Crystal record: Hf3MnCo2 (P-3m1)

This crystal was modelled from Hf3FeCo2 (P-3m1) by replacing Fe by Mn.

Method
GPAW relaxed the cell in PBEsol, with GPAW's PBE PAW data sets, plane waves to 650 eV, Gaussian smearing of 0.1 eV. That geometry also served for r2SCAN (VASP). A copy was also relaxed with the machine-learned potential PET-OMat-S.

Computing times, on virtual CPUs of a shared Intel Xeon server
Method | k-points | One run
PBEsol (GPAW) | 9×9×3 | 8.5 min on 8 CPUs
r2SCAN (VASP) | 9×9×3 | not given
PET-OMat-S | n/a | under 1 s on 1 CPU
PBEsol+DMFT (w2dynamics) | 8×8×4 | not given
One run is the wall time to compute the 12-atom cell from scratch, at fixed geometry with those k-points, plus any analysis of its bands, orbitals and charges, which differs between methods. DMFT's k-points and times are for primitive cells, which can have fewer atoms, and one run covers its bands and all the iterations of its loop.

The formation energy's elemental references include antiferromagnetic fcc Mn. The density of states is a broadened average over interpolated bands, and can be 20% or more from the value at the Fermi level itself. The spins were started parallel, and another order may lie lower.

Structure
{"space_group": "P-3m1 (No. 164)", "abc_angstrom": [4.413, 4.413, 10.804], "angles": [90, 90, 120], "sites": [["Mn", "2d", 0.6667, 0.3333, 0.1676], ["Co", "1a", 0, 0, 0], ["Co", "1b", 0, 0, 0.5], ["Co", "2d", 0.3333, 0.6667, 0.3336], ["Hf", "2c", 0, 0, 0.2485], ["Hf", "2d", 0.3333, 0.6667, 0.0832], ["Hf", "2d", 0.6667, 0.3333, 0.4149]]}

Stability
At 0 K, PET-OMat-S finds no imaginary vibration in a supercell of 48 atoms.

Properties
Property | PBEsol | PET-OMat-S | r2SCAN
Formation energy (eV/atom) | −0.335 | −0.353 | n/a
Spin moment per atom (μB) | 0.20 | n/a | 0.23
Volume per atom (Å³) | 15.18 | 15.62 | n/a
Bulk modulus (GPa) | n/a | 156 | n/a
Density of states within 0.4 eV of E_F (states/eV per atom) | 0.70 | n/a | 0.49

It has no band gap in PBEsol, and the states at the Fermi level are mainly Co d and Hf d. Dynamical mean-field theory (PBEsol+DMFT in w2dynamics; U = 7.3 eV and J = 0.88 eV on Co d; U = 6 eV and J = 0.76 eV on Mn d) describes the paramagnet at 600 K. Such results depend on U and J. The paramagnet is a Fermi liquid. It has a mass enhancement of 1.5 and no large unscreened d moment.